Relaxed structures from a DFT study of P on Si's site in Si3N4 (P31c)

They can include metastable forms and reference structures, such as a clean host or a free molecule. Learned potentials proposed many of the starting structures, and made any amorphous part.

A periodic cell (N96PSi71, charge -1), relaxed in r2SCAN:
168
Lattice="0 13.4278 0 11.6288 6.7139 0 -3.8763 6.7139 -11.2395" pbc="T T T"
Si 7.45 19.523 -11.211
N 5.118 18.002 -11.054
N -2.65 8.835 -11.017
N 1.235 11.327 -11.03
N -2.507 13.39 -11.008
N 5.293 13.416 -11.031
N 1.193 15.565 -11.039
N -2.634 18.024 -11.025
N 1.427 20.119 -11.027
N 5.061 22.299 -11.044
N 2.676 9.361 -9.733
N -1.689 11.111 -9.708
N 2.846 13.13 -9.708
N -1.158 16.054 -9.707
N 6.592 16.055 -9.716
N 2.165 17.827 -9.707
N -1.03 19.836 -9.717
N 6.067 24.558 -9.731
Si 1.314 12.311 -9.603
Si -1.634 12.845 -9.611
Si 6.12 12.862 -9.609
N -0.004 13.428 -9.607
N 7.75 13.436 -9.601
Si 0.31 15.128 -9.61
Si 8.056 15.14 -9.604
Si -2.564 19.027 -9.608
Si 2.263 19.554 -9.607
N 6.741 19.831 -9.619
N 3.882 20.192 -9.595
Si 4.155 21.921 -9.619
N 3.871 15.688 -8.752
P 5.274 19.571 -8.841
N 7.762 22.414 -8.762
N -0.014 8.947 -8.744
Si 5.436 16.379 -8.484
Si -0.225 7.257 -8.435
Si 1.552 9.607 -8.437
Si -1.359 9.988 -8.431
Si 3.659 13.997 -8.439
Si -2.296 16.342 -8.43
Si 2.509 16.701 -8.441
Si 7.615 20.744 -8.381
Si 6.391 23.436 -8.445
N -2.641 8.836 -8.213
N 1.198 11.294 -8.219
N -2.401 13.464 -8.207
N 5.296 13.463 -8.225
N 1.242 15.531 -8.222
N -2.66 18.027 -8.214
N 5.026 18.059 -8.17
N 1.417 20.155 -8.219
N 5.072 22.349 -8.234
Si 5.211 21.119 -6.969
N -1.038 7.021 -6.899
N 2.161 9.023 -6.909
N -1.162 10.808 -6.896
N 6.592 10.819 -6.916
N 2.857 13.74 -6.904
N -1.688 15.748 -6.897
N 6.043 15.782 -6.925
N 2.68 17.479 -6.88
Si 2.207 7.291 -6.771
Si 0.315 11.723 -6.787
Si 8.054 11.741 -6.797
N 0.018 13.425 -6.78
N 7.74 13.445 -6.794
Si -1.603 14.014 -6.771
Si 6.111 14.039 -6.803
Si 1.326 14.549 -6.79
Si 9.061 14.557 -6.794
N 6.886 20.581 -6.807
Si 4.114 18.405 -6.698
N 3.795 20.098 -6.692
N 3.877 11.178 -5.949
N -0.021 17.905 -5.923
N 7.75 17.927 -5.92
Si 5.44 10.471 -5.659
Si -0.25 6.165 -5.605
Si 2.532 10.141 -5.632
Si 3.663 12.866 -5.635
Si -1.371 16.87 -5.614
Si 6.4 16.879 -5.626
Si 1.537 17.238 -5.605
Si 9.319 17.257 -5.618
Si 7.574 19.624 -5.582
N 5.057 8.785 -5.498
N 1.382 6.701 -5.382
N 1.25 11.305 -5.407
N 8.987 11.323 -5.416
N 5.295 13.418 -5.418
N 1.192 15.553 -5.399
N 8.949 15.569 -5.408
N 5.108 18.013 -5.367
N 9.227 20.104 -5.382
N -1.169 2.613 -4.09
N -1.055 6.408 -4.076
N 2.716 9.316 -4.102
N 6.048 11.089 -4.122
N 2.854 13.112 -4.1
N 6.589 16.049 -4.095
N 2.17 17.824 -4.086
N 9.946 17.811 -4.083
N 6.733 19.823 -4.066
Si 2.229 6.135 -3.97
N 3.865 6.697 -3.956
Si 4.204 8.394 -4.041
Si 1.328 12.292 -3.981
Si 9.043 12.298 -3.978
Si 6.11 12.827 -4
N 0.013 13.414 -3.96
N 7.733 13.424 -3.991
Si 0.301 15.12 -3.972
Si 8.056 15.121 -3.983
Si 5.194 19.023 -3.96
Si 10.018 19.543 -3.957
N -0.002 8.933 -3.113
N 7.753 8.943 -3.119
N 3.869 15.664 -3.133
Si -0.243 7.247 -2.788
Si 7.533 7.263 -2.798
Si 1.577 9.583 -2.816
Si 9.321 9.607 -2.801
Si 6.397 9.986 -2.822
Si 3.655 13.973 -2.822
Si 5.44 16.316 -2.82
Si 2.517 16.696 -2.81
Si 10.276 16.68 -2.811
N 1.401 6.719 -2.581
N 5.117 8.813 -2.63
N 1.216 11.275 -2.598
N 8.925 11.283 -2.62
N 5.293 13.441 -2.61
N 1.243 15.534 -2.594
N 8.994 15.526 -2.599
N 5.078 18.003 -2.583
N 9.174 20.144 -2.586
N 2.711 4.086 -1.278
N 6.708 7.024 -1.276
N 2.176 9.017 -1.272
N 9.973 9.011 -1.299
N 6.566 10.818 -1.301
N 2.851 13.73 -1.287
N 10.58 13.725 -1.251
N 6.052 15.738 -1.29
N 10.468 17.519 -1.29
Si 4.173 5.018 -1.17
N 3.849 6.715 -1.161
Si 10.007 7.296 -1.175
Si 5.17 7.84 -1.192
Si 0.317 11.716 -1.176
N 0.005 13.414 -1.165
N 7.739 13.42 -1.176
Si 6.124 13.995 -1.184
Si 1.317 14.544 -1.166
Si 9.045 14.532 -1.164
Si 2.208 7.278 -1.149
Si 8.089 11.7 -1.124
N -0.002 4.443 -0.309
N 3.869 11.189 -0.319
N 7.742 17.917 -0.326
Si 1.563 3.813 0
Si 7.525 6.177 -0.004
Si 2.523 10.152 -0.005
Si 10.209 10.184 -0.007
Si 5.449 10.54 -0.018
Si 3.66 12.876 -0.007
Si 6.383 16.884 -0.028
Si 9.318 17.267 -0.019

A periodic cell (N96PSi71, charge -3), relaxed in r2SCAN:
168
Lattice="0 13.4278 0 11.6288 6.7139 0 -3.8763 6.7139 -11.2395" pbc="T T T"
Si -2.33 10.547 -11.235
Si 6.32 16.896 -11.216
Si 7.427 19.55 -11.199
N 5.084 17.966 -11.098
N 5.056 22.353 -11.081
N -2.641 8.847 -11.022
N 1.226 11.368 -11.012
N -2.504 13.395 -11.02
N 5.303 13.435 -11.034
N 1.204 15.59 -11.047
N -2.628 18.028 -11.035
N 1.401 20.144 -11.048
N 6.096 24.565 -9.765
N 2.678 9.497 -9.732
N -1.689 11.124 -9.705
N 2.853 13.168 -9.702
N 6.601 16.023 -9.708
N -1.147 16.055 -9.719
N 2.19 17.858 -9.724
N -1.032 19.85 -9.726
N 6.693 19.905 -9.674
N 3.772 20.397 -9.692
Si 1.322 12.339 -9.587
Si -1.638 12.863 -9.614
Si 6.13 12.86 -9.621
N 7.763 13.43 -9.604
N -0.001 13.452 -9.6
Si 0.331 15.147 -9.613
Si 8.066 15.137 -9.608
Si -2.554 19.022 -9.61
Si 2.264 19.604 -9.627
Si 4.141 22.031 -9.643
P 5.081 19.538 -8.944
N -0.009 8.966 -8.751
N 7.76 22.411 -8.762
N 3.944 15.714 -8.702
Si 6.397 23.445 -8.462
Si -0.226 7.272 -8.438
Si 1.552 9.641 -8.442
Si -1.361 9.997 -8.427
Si 3.691 14.018 -8.424
Si -2.294 16.315 -8.445
Si 2.57 16.737 -8.444
Si 7.562 20.719 -8.421
Si 5.568 16.281 -8.324
N -2.622 8.822 -8.222
N 1.188 11.324 -8.204
N 5.295 13.385 -8.221
N -2.419 13.48 -8.221
N 1.286 15.551 -8.239
N -2.63 18.001 -8.232
N 1.401 20.152 -8.224
N 5.049 22.426 -8.244
N 5.574 17.703 -7.427
Si 5.19 21.086 -7.071
N -1.031 7.024 -6.906
N 2.156 9.021 -6.923
N -1.174 10.821 -6.893
N 6.611 10.813 -6.924
N 2.865 13.743 -6.901
N 6.227 15.531 -6.881
N -1.67 15.749 -6.907
N 2.714 17.511 -6.894
Si 2.222 7.276 -6.789
Si 0.299 11.738 -6.781
Si 8.102 11.681 -6.802
N 0.016 13.445 -6.781
N 7.804 13.354 -6.799
Si 6.167 13.875 -6.788
Si -1.618 14.017 -6.783
Si 9.055 14.548 -6.791
Si 1.338 14.565 -6.802
N 6.863 20.573 -6.834
Si 4.219 18.384 -6.67
N 3.799 20.086 -6.684
N 3.871 11.169 -5.963
Si 6.276 16.971 -5.853
N 0.001 17.91 -5.935
N 7.752 17.946 -5.875
Si 5.441 10.457 -5.676
Si -0.238 6.171 -5.619
Si 2.529 10.135 -5.645
Si 3.662 12.85 -5.637
Si -1.336 16.863 -5.618
Si 1.574 17.26 -5.625
Si 9.29 17.257 -5.614
Si 7.556 19.632 -5.59
N 5.05 8.781 -5.522
N 1.387 6.713 -5.389
N 1.253 11.314 -5.412
N 9.014 11.292 -5.412
N 5.298 13.343 -5.413
N 1.207 15.569 -5.41
N 8.977 15.562 -5.411
N 9.217 20.131 -5.383
N 4.983 17.987 -5.168
N -1.151 2.616 -4.09
N -1.048 6.41 -4.093
Si 4.211 8.403 -4.061
N 2.715 9.325 -4.11
N 6.057 11.076 -4.133
N 2.857 13.125 -4.103
N 6.573 16.091 -4.146
N 2.15 17.84 -4.078
N 9.967 17.824 -4.097
N 6.725 19.854 -4.058
Si 2.233 6.151 -3.975
Si 1.333 12.301 -3.987
Si 9.045 12.311 -3.999
Si 6.117 12.814 -3.99
N 0.019 13.425 -3.966
N 7.732 13.433 -4.013
Si 0.319 15.131 -3.981
Si 8.007 15.162 -4.017
Si 10.016 19.554 -3.969
N 3.855 6.726 -3.915
Si 5.187 19.042 -3.893
N -0.002 8.945 -3.122
N 7.768 8.955 -3.113
N 3.875 15.692 -3.121
Si 5.469 16.359 -2.863
Si -0.251 7.257 -2.799
Si 7.539 7.277 -2.803
Si 1.577 9.591 -2.827
Si 9.336 9.623 -2.8
Si 6.402 9.988 -2.832
Si 3.662 14 -2.83
Si 2.523 16.719 -2.808
Si 10.269 16.687 -2.832
N 1.394 6.734 -2.587
N 5.118 8.827 -2.639
N 1.228 11.285 -2.604
N 8.928 11.296 -2.643
N 5.292 13.451 -2.614
N 1.252 15.546 -2.599
N 8.984 15.54 -2.626
N 9.181 20.153 -2.59
N 5.108 18.035 -2.506
N 2.7 4.11 -1.27
N 6.715 7.059 -1.274
N 2.175 9.03 -1.281
N 9.994 9.019 -1.303
N 6.553 10.843 -1.326
N 2.843 13.737 -1.302
N 10.571 13.74 -1.27
N 6.057 15.768 -1.303
N 10.474 17.543 -1.318
Si 2.203 7.29 -1.157
Si 10.015 7.31 -1.183
Si 5.169 7.862 -1.198
Si 0.324 11.726 -1.187
Si 8.084 11.714 -1.151
N 0.012 13.423 -1.169
N 7.735 13.435 -1.206
Si 6.123 14.026 -1.19
Si 1.319 14.559 -1.172
Si 9.035 14.557 -1.182
Si 4.163 5.041 -1.145
N 3.846 6.74 -1.148
N 7.743 17.963 -0.35
N -0.019 4.458 -0.294
N 3.87 11.201 -0.323
Si 6.373 16.934 -0.051
Si 9.321 17.301 -0.052
Si 7.527 6.212 -0.002
Si 2.53 10.159 -0.013
Si 5.46 10.567 -0.023
Si 3.652 12.89 -0.02

A periodic cell (N96PSi71, charge -2, atomic moments summing to 0.6 μB), relaxed in r2SCAN:
168
Lattice="0 13.4278 0 11.6288 6.7139 0 -3.8763 6.7139 -11.2395" pbc="T T T"
Si 7.531 19.545 -11.207
N 5.077 17.915 -11.077
N -2.642 8.838 -11.017
N 1.241 11.347 -11.037
N -2.426 13.38 -11.042
N 5.306 13.421 -11.032
N 1.205 15.575 -11.048
N -2.632 18.017 -11.023
N 1.381 20.128 -11.041
N 5.049 22.305 -11.041
N 2.68 9.462 -9.722
N -1.681 11.117 -9.705
N 2.865 13.126 -9.709
N 6.602 16.049 -9.71
N -1.141 16.057 -9.705
N 2.153 17.845 -9.709
N -1.045 19.848 -9.723
N 6.076 24.559 -9.737
Si 1.331 12.316 -9.603
Si -1.605 12.853 -9.612
Si 6.126 12.861 -9.61
N 0.024 13.437 -9.611
N 7.755 13.435 -9.599
Si 0.33 15.135 -9.614
Si 8.061 15.142 -9.603
Si -2.564 19.025 -9.607
Si 2.206 19.591 -9.603
N 6.935 19.837 -9.627
N 3.704 20.322 -9.568
Si 4.114 21.945 -9.61
P 5.308 19.503 -8.984
N -0.016 8.953 -8.739
N 3.881 15.683 -8.749
N 7.787 22.428 -8.743
Si 5.45 16.372 -8.456
Si -0.249 7.262 -8.425
Si 1.549 9.623 -8.438
Si -1.358 9.995 -8.425
Si 3.671 13.999 -8.439
Si -2.275 16.348 -8.422
Si 2.528 16.717 -8.446
Si 7.669 20.743 -8.393
Si 6.401 23.431 -8.449
N -2.637 8.837 -8.209
N 1.189 11.307 -8.214
N -2.339 13.492 -8.2
N 5.304 13.455 -8.222
N 1.26 15.536 -8.225
N -2.639 18.034 -8.208
N 1.357 20.123 -8.189
N 5.08 22.36 -8.248
N 5.085 18.006 -8.081
Si 5.223 21.069 -7.055
N -1.05 7.026 -6.887
N 2.166 9.016 -6.922
N -1.16 10.814 -6.889
N 6.6 10.825 -6.923
N 2.87 13.738 -6.904
N -1.663 15.76 -6.888
N 6.069 15.752 -6.907
N 2.685 17.48 -6.879
Si 2.22 7.275 -6.793
Si 0.318 11.729 -6.781
Si 8.065 11.737 -6.796
N 0.042 13.433 -6.764
N 7.747 13.436 -6.791
Si -1.574 14.028 -6.761
Si 6.12 14.022 -6.797
Si 1.346 14.557 -6.791
Si 9.054 14.561 -6.786
N 6.901 20.566 -6.834
Si 4.142 18.387 -6.701
N 3.807 20.078 -6.705
N 3.883 11.173 -5.959
N -0.011 17.913 -5.915
N 7.753 17.924 -5.91
Si 5.447 10.454 -5.675
Si -0.239 6.174 -5.606
Si 2.541 10.131 -5.643
Si 3.672 12.858 -5.638
Si -1.357 16.88 -5.607
Si 6.4 16.874 -5.622
Si 1.548 17.244 -5.609
Si 9.32 17.257 -5.613
Si 7.58 19.627 -5.595
N 5.069 8.771 -5.522
N 1.394 6.708 -5.387
N 1.259 11.299 -5.408
N 8.996 11.325 -5.414
N 5.3 13.409 -5.415
N 1.204 15.557 -5.398
N 8.952 15.57 -5.399
N 9.237 20.106 -5.384
N 5.106 17.996 -5.337
N -1.158 2.615 -4.09
N -1.044 6.411 -4.074
Si 4.225 8.388 -4.066
N 2.73 9.312 -4.111
N 6.055 11.084 -4.136
N 2.863 13.111 -4.103
N 6.599 16.048 -4.085
N 2.178 17.827 -4.085
N 9.954 17.809 -4.08
N 6.745 19.827 -4.07
Si 2.243 6.139 -3.982
N 3.878 6.695 -3.961
Si 1.338 12.291 -3.983
Si 9.053 12.302 -3.978
Si 6.116 12.821 -3.998
N 0.023 13.414 -3.959
N 7.739 13.423 -3.99
Si 0.311 15.122 -3.974
Si 8.062 15.12 -3.972
Si 5.206 19.021 -3.956
Si 10.025 19.542 -3.958
N 0.01 8.935 -3.117
N 7.767 8.948 -3.115
N 3.876 15.666 -3.129
Si -0.231 7.249 -2.784
Si 7.546 7.267 -2.804
Si 1.591 9.583 -2.826
Si 9.336 9.611 -2.796
Si 6.403 9.989 -2.833
Si 3.663 13.974 -2.824
Si 5.451 16.316 -2.813
Si 2.525 16.701 -2.81
Si 10.283 16.674 -2.809
N 1.419 6.727 -2.593
N 5.131 8.811 -2.647
N 1.226 11.273 -2.601
N 8.934 11.285 -2.625
N 5.302 13.447 -2.609
N 1.25 15.54 -2.596
N 9.009 15.513 -2.591
N 5.096 18.004 -2.575
N 9.184 20.142 -2.588
N 2.722 4.091 -1.278
N 6.728 7.035 -1.278
N 2.192 9.022 -1.282
N 10.012 9.002 -1.31
N 6.548 10.833 -1.32
N 2.839 13.725 -1.302
N 6.059 15.742 -1.281
N 10.478 17.514 -1.291
Si 4.183 5.026 -1.174
N 3.882 6.724 -1.183
Si 2.25 7.286 -1.177
Si 10.02 7.294 -1.179
Si 5.192 7.852 -1.201
Si 0.325 11.71 -1.177
N 0.014 13.408 -1.165
N 7.745 13.412 -1.171
N 10.606 13.729 -1.241
Si 6.127 13.994 -1.169
Si 1.315 14.549 -1.17
Si 8.084 11.687 -1.128
Si 9.058 14.522 -1.143
N 7.755 17.931 -0.351
N 0.008 4.45 -0.322
N 3.862 11.19 -0.323
Si 1.568 3.819 0
Si 7.539 6.184 -0.009
Si 2.528 10.148 -0.004
Si 10.221 10.178 -0.006
Si 5.45 10.556 -0.019
Si 3.636 12.876 -0.017
Si 6.39 16.909 -0.035
Si 9.321 17.263 -0.022

A periodic cell (N96PSi71, atomic moments summing to 0.5 μB), relaxed in r2SCAN:
168
Lattice="0 13.4278 0 11.6288 6.7139 0 -3.8763 6.7139 -11.2395" pbc="T T T"
Si 6.387 16.917 -11.193
N -2.657 8.844 -11.019
N 1.245 11.314 -11.031
N -2.432 13.399 -11.044
N 5.298 13.405 -11.016
N 1.206 15.559 -11.024
N -2.633 18.029 -11.024
N 1.403 20.115 -11.039
N 5.091 22.279 -11.027
N 5.151 18.147 -10.894
N 2.71 9.334 -9.717
N -1.692 11.111 -9.711
N 2.85 13.107 -9.709
N -1.16 16.047 -9.707
N 6.601 16.049 -9.698
N 2.171 17.82 -9.705
N -1.03 19.833 -9.714
N 6.796 19.809 -9.74
N 3.844 20.142 -9.674
N 6.067 24.541 -9.71
Si 1.316 12.3 -9.603
Si -1.626 12.846 -9.608
Si 6.124 12.846 -9.596
N 0.003 13.423 -9.602
N 7.753 13.426 -9.593
Si 0.312 15.125 -9.6
Si 8.072 15.126 -9.599
Si -2.56 19.017 -9.595
Si 2.224 19.551 -9.621
Si 4.181 21.852 -9.611
P 5.249 19.19 -9.394
N 3.864 15.646 -8.759
N -0.002 8.95 -8.747
N 7.755 22.381 -8.746
Si -0.223 7.262 -8.438
Si 1.57 9.601 -8.434
Si -1.351 9.987 -8.431
Si 3.651 13.962 -8.433
Si -2.3 16.32 -8.425
Si 5.435 16.286 -8.446
Si 2.521 16.692 -8.436
Si 7.55 20.696 -8.427
Si 6.4 23.413 -8.433
N -2.629 8.827 -8.213
N 1.206 11.288 -8.218
N 5.3 13.45 -8.212
N -2.439 13.454 -8.219
N 1.242 15.535 -8.213
N -2.664 18.007 -8.205
N 5.054 17.972 -8.237
N 1.423 20.162 -8.226
N 5.116 22.257 -8.228
N -1.027 7.017 -6.902
N 2.188 9.024 -6.903
N -1.158 10.807 -6.899
N 6.596 10.803 -6.898
N 2.85 13.728 -6.898
N -1.691 15.743 -6.888
N 6.056 15.743 -6.902
N 2.717 17.506 -6.899
N 6.753 20.451 -6.894
Si 2.243 7.289 -6.799
Si 0.317 11.723 -6.79
Si 8.067 11.724 -6.778
N 0.005 13.423 -6.785
N 7.754 13.427 -6.783
Si -1.622 14.007 -6.787
Si 6.124 14.006 -6.786
Si 1.318 14.546 -6.787
Si 9.071 14.549 -6.788
Si 4.181 18.43 -6.785
N 3.866 20.127 -6.799
Si 5.199 21.233 -6.827
N 3.883 11.185 -5.934
N -0.004 17.9 -5.93
N 7.756 17.906 -5.933
Si -0.223 6.161 -5.623
Si 2.531 10.15 -5.626
Si 5.453 10.522 -5.621
Si 3.66 12.872 -5.623
Si -1.355 16.867 -5.605
Si 6.405 16.869 -5.626
Si 1.568 17.247 -5.622
Si 9.328 17.254 -5.619
Si 7.545 19.596 -5.615
N 1.421 6.689 -5.411
N 5.085 8.832 -5.428
N 1.251 11.311 -5.406
N 8.993 11.312 -5.383
N 5.302 13.404 -5.404
N 1.204 15.561 -5.402
N 8.963 15.565 -5.405
N 5.128 18.031 -5.409
N 9.187 20.119 -5.401
N -1.158 2.629 -4.065
N -1.025 6.41 -4.089
N 2.725 9.334 -4.091
N 6.067 11.111 -4.085
N 2.852 13.12 -4.093
N 6.595 16.048 -4.094
N 2.191 17.827 -4.094
N 9.941 17.833 -4.086
N 6.735 19.841 -4.084
Si 2.252 6.135 -3.989
N 3.882 6.715 -3.982
Si 4.203 8.416 -3.991
Si 1.321 12.306 -3.982
Si 9.072 12.307 -3.954
Si 6.125 12.847 -3.98
N 0.006 13.43 -3.974
N 7.755 13.429 -3.973
Si 0.313 15.132 -3.973
Si 8.068 15.13 -3.98
Si 5.202 19.024 -3.983
Si 10.006 19.568 -3.972
N 0.006 8.96 -3.131
N 7.764 8.967 -3.113
N 3.876 15.665 -3.128
Si -0.212 7.273 -2.823
Si 7.54 7.278 -2.809
Si 1.579 9.61 -2.815
Si 9.33 9.624 -2.78
Si 6.415 9.999 -2.796
Si 3.656 13.976 -2.816
Si 5.449 16.318 -2.819
Si 2.528 16.702 -2.815
Si 10.282 16.705 -2.813
N 1.431 6.74 -2.604
N 5.132 8.833 -2.598
N 1.21 11.298 -2.594
N 5.299 13.449 -2.598
N 1.246 15.547 -2.591
N 9.004 15.545 -2.598
N 5.088 18.006 -2.601
N 9.186 20.184 -2.588
N 8.975 11.312 -2.543
N 2.723 4.094 -1.283
N 6.732 7.022 -1.278
N 2.191 9.03 -1.283
N 2.841 13.728 -1.289
N 10.61 13.74 -1.291
N 6.06 15.744 -1.285
N 10.472 17.526 -1.281
Si 4.194 5.014 -1.177
N 3.889 6.716 -1.179
Si 2.262 7.297 -1.183
Si 9.993 7.315 -1.152
Si 5.202 7.839 -1.174
N 9.91 9.059 -1.23
N 6.62 10.809 -1.25
Si 0.312 11.735 -1.171
N -0.006 13.439 -1.162
N 7.751 13.446 -1.172
Si 6.119 14.009 -1.173
Si 1.316 14.552 -1.17
Si 9.074 14.555 -1.174
Si 8.085 11.755 -1.095
N 0.01 4.464 -0.334
N 3.874 11.183 -0.321
N 7.755 17.902 -0.318
Si 1.58 3.815 -0.007
Si 7.534 6.161 -0.003
Si 2.522 10.152 -0.002
Si 5.446 10.533 0
Si 3.643 12.87 -0.013
Si 11.438 12.862 -0.049
Si 6.4 16.87 -0.01
Si 9.329 17.253 -0.004

A periodic cell (N96PSi71, charge -5), relaxed in r2SCAN:
168
Lattice="0 13.4278 0 11.6288 6.7139 0 -3.8763 6.7139 -11.2395" pbc="T T T"
Si -2.347 10.566 -11.232
Si -1.379 16.86 -11.234
Si 1.516 17.248 -11.233
Si 7.537 19.637 -11.182
N 1.254 11.38 -11.07
N -2.376 13.347 -11.078
N 1.163 15.548 -11.058
Si 6.305 17.012 -11.115
N 5.085 22.321 -11.063
N -2.674 8.864 -11.025
N 5.297 13.457 -11.006
N -2.678 18.007 -11.023
N 4.997 18.167 -10.963
N 1.371 20.11 -11.038
N 2.933 9.782 -9.768
N -1.101 19.837 -9.752
N -1.663 11.085 -9.704
N 2.863 13.121 -9.713
N -1.15 16.045 -9.699
N 6.58 16.048 -9.684
N 1.998 17.727 -9.692
P 4.383 19.478 -9.728
N 6.905 19.901 -9.712
N 6.058 24.547 -9.733
Si 1.336 12.256 -9.58
Si -1.619 12.832 -9.602
Si 6.106 12.847 -9.598
N 0.021 13.405 -9.596
N 7.73 13.432 -9.594
Si 0.324 15.107 -9.604
Si 8.051 15.146 -9.601
Si -2.593 19.013 -9.606
Si 4.116 21.82 -9.58
Si 2.221 19.567 -9.519
N 0.067 8.838 -8.771
N 2.714 21.137 -8.769
N 3.903 15.675 -8.718
N 7.789 22.412 -8.697
Si 1.756 9.387 -8.53
Si -1.255 9.92 -8.454
Si 7.557 20.685 -8.456
Si -0.25 7.141 -8.406
Si 3.665 13.991 -8.431
Si -2.28 16.318 -8.406
Si 2.513 16.697 -8.438
Si 6.4 23.398 -8.443
Si 5.496 16.333 -8.334
N -2.606 8.813 -8.233
N 1.183 11.209 -8.242
N 5.284 13.398 -8.199
N -2.39 13.482 -8.206
N 1.262 15.485 -8.213
N -2.642 18.011 -8.205
N 5.147 22.263 -8.213
N 1.122 19.669 -8.046
N 5.426 17.86 -7.79
Si 2.293 7.239 -7.047
N -1.096 7.009 -6.875
N -1.144 10.761 -6.902
N 6.591 10.819 -6.904
N 2.858 13.718 -6.893
N 6.139 15.605 -6.861
N -1.652 15.744 -6.869
N 2.742 17.486 -6.893
N 6.787 20.506 -6.871
N 2.122 9.021 -6.832
Si 0.337 11.672 -6.826
Si 8.081 11.702 -6.785
N 0.023 13.393 -6.765
N 7.76 13.385 -6.789
Si 6.131 13.924 -6.777
Si -1.596 14.001 -6.782
Si 1.324 14.526 -6.781
Si 9.041 14.554 -6.792
Si 4.266 18.398 -6.765
Si 5.204 21.223 -6.826
N 3.929 20.084 -6.702
N 3.857 11.166 -5.92
N -0.004 17.891 -5.888
N 7.753 17.923 -5.915
Si -0.171 6.178 -5.664
Si 6.339 16.91 -5.731
Si 2.49 10.122 -5.621
Si 5.439 10.521 -5.636
Si 3.648 12.847 -5.622
Si -1.345 16.872 -5.587
Si 1.587 17.266 -5.638
Si 9.313 17.252 -5.638
Si 7.54 19.611 -5.625
N 1.46 6.7 -5.461
N 5.097 8.839 -5.416
N 1.244 11.324 -5.395
N 8.986 11.291 -5.382
N 5.287 13.358 -5.395
N 1.199 15.563 -5.403
N 8.951 15.571 -5.41
N 9.195 20.128 -5.392
N 5.063 17.987 -5.266
N -1.017 6.411 -4.11
N 2.724 9.353 -4.063
N 6.052 11.117 -4.094
N 2.844 13.131 -4.091
N 6.583 16.078 -4.117
N 2.183 17.839 -4.09
N 9.942 17.841 -4.097
N 6.741 19.849 -4.072
N -1.166 2.631 -4.044
Si 2.247 6.165 -4.045
Si 4.19 8.418 -4.006
Si 1.315 12.313 -3.985
Si 9.073 12.328 -3.983
Si 6.119 12.852 -3.968
N 0.003 13.441 -3.958
N 7.745 13.442 -4.011
Si 0.311 15.144 -3.973
Si 8.039 15.156 -3.994
Si 10.002 19.574 -3.966
N 3.882 6.729 -3.948
Si 5.194 19.032 -3.945
N -0.001 8.965 -3.139
N 7.754 8.987 -3.118
N 3.864 15.684 -3.121
Si -0.222 7.264 -2.824
Si 7.541 7.299 -2.813
Si 1.568 9.61 -2.808
Si 9.316 9.655 -2.763
Si 6.388 10.007 -2.808
Si 3.65 13.996 -2.816
Si 5.452 16.341 -2.835
Si 2.519 16.728 -2.812
Si 10.271 16.704 -2.827
N 1.429 6.753 -2.635
N 5.119 8.839 -2.614
N 1.208 11.307 -2.592
N 8.926 11.335 -2.583
N 5.289 13.476 -2.597
N 9 15.547 -2.618
N 1.241 15.561 -2.592
N 5.089 18.023 -2.561
N 9.195 20.221 -2.584
N 2.691 4.112 -1.277
N 6.735 7.078 -1.282
N 2.16 9.024 -1.274
N 6.541 10.833 -1.286
N 7.723 13.484 -1.27
N 2.823 13.736 -1.3
N 10.614 13.745 -1.294
N 6.056 15.783 -1.287
N 10.469 17.546 -1.309
Si 4.167 5.032 -1.172
N 3.881 6.729 -1.209
Si 2.253 7.284 -1.206
Si 5.184 7.846 -1.196
N 9.886 9.111 -1.205
Si 0.297 11.746 -1.177
N -0.012 13.459 -1.16
Si 1.313 14.573 -1.164
Si 9.077 14.565 -1.161
Si 9.992 7.371 -1.137
Si 8.006 11.782 -1.145
Si 6.098 14.043 -1.14
N 7.798 18.005 -0.505
N 3.82 11.185 -0.362
N -0.039 4.501 -0.304
Si 6.452 16.993 -0.076
Si 7.539 6.204 -0.018
Si 3.631 12.876 -0.01
Si 9.305 17.267 -0.036
